Relaxed structures: CaBiO2I

In CaBiO2I, every Ca atom was replaced by Zn, Cd or Ba. Each began in the structure of CaBiO2I, and the atoms and the lattice relaxed within its symmetry.

CaBiO2I (I4mm), relaxed in SOGGA11 (VASP):
{"group": "I4mm", "cell": {"a": 4.013, "c": 13.384}, "sites": [["Bi", "2a", 0, 0, 0.6647], ["Ca", "2a", 0, 0, 0.0015], ["I", "2a", 0, 0, 0.3313], ["O", "4b", 0, 0.5, 0.0866]]}

CaBiO2I (I4mm), relaxed in r2SCAN+D4 (our DFT code):
{"group": "I4mm", "cell": {"a": 3.982, "c": 13.379}, "sites": [["Bi", "2a", 0, 0, 0.6591], ["Ca", "2a", 0, 0, 0.9974], ["I", "2a", 0, 0, 0.347], ["O", "4b", 0, 0.5, 0.0836]]}

ZnBiO2I (I4mm), unstable to distortion according to a learned potential, relaxed in PBEsol (our DFT code):
{"group": "I4mm", "cell": {"a": 3.91, "c": 12.672}, "sites": [["Bi", "2a", 0, 0, 0.6666], ["I", "2a", 0, 0, 0.3282], ["O", "4b", 0, 0.5, 0.0734], ["Zn", "2a", 0, 0, 0.0291]]}

ZnBiO2I (I4mm), unstable to distortion according to a learned potential, relaxed in r2SCAN (our DFT code):
{"group": "I4mm", "cell": {"a": 3.927, "c": 12.888}, "sites": [["Bi", "2a", 0, 0, 0.6639], ["I", "2a", 0, 0, 0.3292], ["O", "4b", 0, 0.5, 0.0741], ["Zn", "2a", 0, 0, 0.0295]]}

ZnBiO2I (I4mm), unstable to distortion according to a learned potential, relaxed in AM05 (VASP):
{"group": "I4mm", "cell": {"a": 3.937, "c": 13.086}, "sites": [["Bi", "2a", 0, 0, 0.6656], ["I", "2a", 0, 0, 0.3187], ["O", "4b", 0, 0.5, 0.0749], ["Zn", "2a", 0, 0, 0.0367]]}

ZnBiO2I (I4mm), unstable to distortion according to a learned potential, relaxed in SOGGA11 (VASP) (doubtful: it relaxed to a cell whose proportions differ from the given one's by over 8%):
{"group": "I4mm", "cell": {"a": 4.023, "c": 15.359}, "sites": [["Bi", "2a", 0, 0, 0.6604], ["I", "2a", 0, 0, 0.2811], ["O", "4b", 0, 0.5, 0.0826], ["Zn", "2a", 0, 0, 0.064]]}

ZnBiO2I (I4mm), unstable to distortion according to a learned potential, relaxed in r2SCAN+D4 (our DFT code):
{"group": "I4mm", "cell": {"a": 3.911, "c": 12.713}, "sites": [["Bi", "2a", 0, 0, 0.6646], ["I", "2a", 0, 0, 0.3321], ["O", "4b", 0, 0.5, 0.0736], ["Zn", "2a", 0, 0, 0.0268]]}

CdBiO2I (I4mm), unstable to distortion according to a learned potential, relaxed in HSE06 (our DFT code):
{"group": "I4mm", "cell": {"a": 3.957, "c": 13.335}, "sites": [["Bi", "2a", 0, 0, 0.6589], ["Cd", "2a", 0, 0, 0.9973], ["I", "2a", 0, 0, 0.3497], ["O", "4b", 0, 0.5, 0.0824]]}

CdBiO2I (I4mm), unstable to distortion according to a learned potential, relaxed in PBEsol (our DFT code):
{"group": "I4mm", "cell": {"a": 3.951, "c": 12.919}, "sites": [["Bi", "2a", 0, 0, 0.6635], ["Cd", "2a", 0, 0, 0.996], ["I", "2a", 0, 0, 0.3478], ["O", "4b", 0, 0.5, 0.0818]]}

CdBiO2I (I4mm), unstable to distortion according to a learned potential, relaxed in r2SCAN (our DFT code):
{"group": "I4mm", "cell": {"a": 3.969, "c": 13.258}, "sites": [["Bi", "2a", 0, 0, 0.6599], ["Cd", "2a", 0, 0, 0.997], ["I", "2a", 0, 0, 0.3501], ["O", "4b", 0, 0.5, 0.0819]]}

CdBiO2I (I4mm), unstable to distortion according to a learned potential, relaxed in SOGGA11 (VASP):
{"group": "I4mm", "cell": {"a": 3.965, "c": 12.851}, "sites": [["Bi", "2a", 0, 0, 0.6654], ["Cd", "2a", 0, 0, 0.9918], ["I", "2a", 0, 0, 0.3447], ["O", "4b", 0, 0.5, 0.0845]]}

CdBiO2I (I4mm), unstable to distortion according to a learned potential, relaxed in r2SCAN+D4 (our DFT code):
{"group": "I4mm", "cell": {"a": 3.956, "c": 13.123}, "sites": [["Bi", "2a", 0, 0, 0.661], ["Cd", "2a", 0, 0, 0.9961], ["I", "2a", 0, 0, 0.3496], ["O", "4b", 0, 0.5, 0.082]]}

BaBiO2I (I4mm), relaxed in PBEsol (our DFT code):
{"group": "I4mm", "cell": {"a": 4.107, "c": 14.073}, "sites": [["Ba", "2a", 0, 0, 0.987], ["Bi", "2a", 0, 0, 0.6624], ["I", "2a", 0, 0, 0.3315], ["O", "4b", 0, 0.5, 0.0949]]}

BaBiO2I (I4mm), relaxed in AM05 (VASP):
{"group": "I4mm", "cell": {"a": 4.123, "c": 14.291}, "sites": [["Ba", "2a", 0, 0, 0.9882], ["Bi", "2a", 0, 0, 0.661], ["I", "2a", 0, 0, 0.3327], ["O", "4b", 0, 0.5, 0.0945]]}

BaBiO2I (I4mm), relaxed in r2SCAN+D4 (our DFT code):
{"group": "I4mm", "cell": {"a": 4.124, "c": 14.334}, "sites": [["Ba", "2a", 0, 0, 0.9867], ["Bi", "2a", 0, 0, 0.66], ["I", "2a", 0, 0, 0.3339], ["O", "4b", 0, 0.5, 0.095]]}
